Relaxed structures: In4Sn

Films of In4Sn were cut with (001), (100) or (101) faces. Each has the bulk's composition, and bare surfaces. The in-plane lattice was held at the bulk's, and all atoms relaxed.

In4Sn (P4/nbm), relaxed in r2SCAN:
{"group": "P4/nbm", "origin": 2, "cell": {"a": 6.505, "c": 6.588}, "sites": [["In", "8m", 0.0791, 0.5791, 0.2945], ["Sn", "2a", 0.25, 0.25, 0]]}

In4Sn (P4/nbm), relaxed in PBEsol:
{"group": "P4/nbm", "origin": 2, "cell": {"a": 6.439, "c": 6.553}, "sites": [["In", "8m", 0.0795, 0.5795, 0.2948], ["Sn", "2a", 0.25, 0.25, 0]]}

The (001) surface of In4Sn (P4/nbm), 13.1 Å film, relaxed in r2SCAN:
20
Lattice="6.5053 0 0 0 6.5053 0 0 0 23.4169" pbc="T T F"
In 2.075 1.178 6.457
In 5.327 2.075 6.457
In 1.178 4.431 6.457
In 4.431 5.327 6.457
Sn 0 0 8.533
Sn 3.253 3.253 8.533
In 4.355 1.102 10.37
In 1.102 2.151 10.37
In 5.403 4.355 10.37
In 2.151 5.403 10.37
In 2.151 1.102 13.047
In 5.403 2.151 13.047
In 1.102 4.355 13.047
In 4.355 5.403 13.047
Sn 0 0 14.884
Sn 3.253 3.253 14.884
In 4.431 1.178 16.96
In 1.178 2.075 16.96
In 5.327 4.431 16.96
In 2.075 5.327 16.96

The (001) surface of In4Sn (P4/nbm), 13.1 Å film, relaxed in PBEsol:
20
Lattice="6.4389 0 0 0 6.4389 0 0 0 23.4169" pbc="T T F"
In 2.075 1.144 6.498
In 5.295 2.075 6.498
In 1.144 4.363 6.498
In 4.363 5.295 6.498
Sn 0 0 8.535
Sn 3.219 3.219 8.535
In 4.306 1.087 10.377
In 1.087 2.132 10.377
In 5.352 4.306 10.377
In 2.132 5.352 10.377
In 2.132 1.087 13.04
In 5.352 2.132 13.04
In 1.087 4.306 13.04
In 4.306 5.352 13.04
Sn 0 0 14.882
Sn 3.219 3.219 14.882
In 4.363 1.144 16.919
In 1.144 2.075 16.919
In 5.295 4.363 16.919
In 2.075 5.295 16.919

The (100) surface of In4Sn (P4/nbm), 12.9 Å film, relaxed in r2SCAN:
20
Lattice="6.5053 0 0 0 6.587 0 0 0 24.8545" pbc="T T F"
In 6.275 1.616 6.471
In 0.23 4.971 6.471
Sn 3.253 0 7.116
In 1.58 1.791 8.94
In 4.926 4.796 8.94
In 4.733 1.766 9.274
In 1.773 4.821 9.274
Sn 0 0 11.051
In 2.356 2.06 11.857
In 4.149 4.527 11.857
In 5.609 2.06 12.998
In 0.896 4.527 12.998
Sn 3.253 0 13.804
In 1.48 1.766 15.581
In 5.025 4.821 15.581
In 4.832 1.791 15.915
In 1.673 4.796 15.915
Sn 0 0 17.738
In 3.022 1.616 18.384
In 3.483 4.971 18.384

The (100) surface of In4Sn (P4/nbm), 12.9 Å film, relaxed in PBEsol:
20
Lattice="6.4389 0 0 0 6.5527 0 0 0 24.8545" pbc="T T F"
In 5.957 1.611 6.573
In 0.482 4.942 6.573
Sn 3.219 0 7.188
In 1.438 1.852 8.879
In 5.001 4.701 8.879
In 4.528 1.743 9.472
In 1.911 4.81 9.472
Sn 0 0 11.048
In 2.291 2.038 11.831
In 4.148 4.515 11.831
In 5.51 2.038 13.024
In 0.928 4.515 13.024
Sn 3.219 0 13.807
In 1.309 1.743 15.383
In 5.13 4.81 15.383
In 4.657 1.852 15.976
In 1.782 4.701 15.976
Sn 0 0 17.666
In 2.738 1.611 18.281
In 3.701 4.942 18.281

The (101) surface of In4Sn (P4/nbm), 9.2 Å film, relaxed in r2SCAN:
20
Lattice="9.2578 0 0 0 6.5053 0 0 0 21.0309" pbc="T T F"
In 7.16 4.704 6.517
Sn 4.739 6.493 7.229
In 2.347 1.776 7.339
In 2.3 4.717 7.573
In 9.216 0.091 7.689
In 6.967 1.997 7.865
In 5.26 4.366 9.272
In 8.54 4.274 9.546
In 4.502 1.41 9.925
Sn 1.908 3.006 10.305
Sn 0.691 0.247 10.726
In 7.354 1.843 11.106
In 3.316 5.484 11.485
In 6.597 5.392 11.759
In 4.89 1.256 13.166
In 2.64 3.161 13.342
In 0.299 5.041 13.457
In 0.251 1.477 13.692
Sn 7.117 3.265 13.802
In 4.696 5.054 14.514

The (101) surface of In4Sn (P4/nbm), 9.2 Å film, relaxed in PBEsol:
20
Lattice="9.1868 0 0 0 6.4389 0 0 0 21.0309" pbc="T T F"
In 7.441 4.884 6.679
In 2.665 2.021 7.136
Sn 4.901 0.044 7.193
In 2.378 4.92 7.635
In 6.964 2.107 7.893
In 0.208 0.488 7.964
In 5.27 4.299 9.218
In 8.47 4.44 9.657
In 4.463 1.346 9.94
Sn 1.818 2.916 10.022
Sn 0.761 0.304 11.009
In 7.303 1.874 11.091
In 3.295 5.218 11.374
In 6.496 5.359 11.813
In 4.801 1.113 13.138
In 2.371 2.731 13.067
In 0.201 4.738 13.396
Sn 6.864 3.175 13.838
In 9.1 1.198 13.895
In 4.324 4.775 14.352
